Mn3NiP2 (Pmc21)

The starting structure is Materials Project mp-1221804.

VASP relaxed the atoms and the lattice in PBE, with PBE PAW potentials (P, Mn_pv, Ni_pv), a 520 eV cutoff, Gaussian smearing of 0.1 eV and 8×5×2 k-points along the computed cell's own vectors. The spins are collinear and spin–orbit coupling is left out, so no moment has an orbital part. An atom's moment is the part within a sphere round it, so the atoms' moments needn't add up to the cell's. In a test, such moments on V to Ni lay typically 0.2 to 0.4 μB from measured ordered moments. In a test, a search of spin orders like the one below ended with antiparallel spins for three in four known antiferromagnets, and with parallel ones for seven in eight ferromagnets.

Computing times, on virtual CPUs of a shared Intel Xeon server
Method | k-points | Work | Runs | Total CPU time
PBE (VASP) | 8×5×2 | 1 cell of 24 atoms, relaxed | 10 | 22 h
A total includes any relaxation, mostly from another method's geometry, and further runs for band edges, spin states, other properties or references, whose cells and meshes can differ.

The PBE formation energy is against the pure elements, each relaxed by the same method, and has no fitted corrections. In a test on known compounds, such values lay typically 0.05 eV per atom from measured enthalpies, and over 0.18 in one case of ten. It doesn't show whether the crystal is stable against other compounds.

The crystal is orthorhombic (Pmc21). Its 24-atom cell in extended XYZ format, in Å:
24
Lattice="-3.4705 0 0 0 0 -5.8685 0 -13.6147 0" pbc="T T T"
P -1.735 -9.334 -1.528
P -1.735 -11.088 -4.462
P 0 -7.623 -4.322
P 0 -12.799 -1.388
P -1.735 -2.527 -1.528
P -1.735 -4.281 -4.462
P 0 -0.815 -4.322
P 0 -5.992 -1.388
Mn 0 -8.073 -2.13
Mn 0 -12.349 -5.064
Mn -1.735 -13.043 -3.098
Mn -1.735 -7.379 -0.164
Mn 0 -10.784 -2.737
Mn 0 -9.638 -5.671
Mn 0 -1.265 -2.13
Mn 0 -5.542 -5.064
Mn -1.735 -6.236 -3.098
Mn -1.735 -0.572 -0.164
Mn 0 -3.977 -2.737
Mn 0 -2.831 -5.671
Ni -1.735 -9.007 -3.79
Ni -1.735 -11.415 -0.856
Ni -1.735 -2.2 -3.79
Ni -1.735 -4.607 -0.856

Spin moments in μB, in the same order of atoms:
PBE: −0.04 −0.04 −0.03 −0.03 0.04 0.04 0.03 0.03 −0.66 −0.66 2.70 2.70 2.61 2.61 0.66 0.66 −2.70 −2.70 −2.61 −2.61 0.04 0.04 −0.04 −0.04

Property | Method and value
Net spin moment of the 24-atom cell | PBE gives 0.00 μB
Formation energy | PBE gives −0.538 eV/atom
Volume | PBE gives 11.55 Å³ per atom

In PBE the state given has antiparallel spins that cancel, and no gap or one of under 0.1 eV. Its spins started with sizes of 4 μB on some of the Mn. The cell was doubled to hold this order. The crystal was first relaxed from a start with parallel spins, and two other patterns of signs were then tried at that geometry. The lower lay 13 meV per atom of Mn below the first state, so it was relaxed in its turn and is the one given. The first had parallel spins, with a net moment of 25.06 μB for this cell. An order that wasn't tried may lie lower. The relaxation kept the symmetry of the atoms and their starting spins. Any distortions of under 0.02 Å were then averaged out.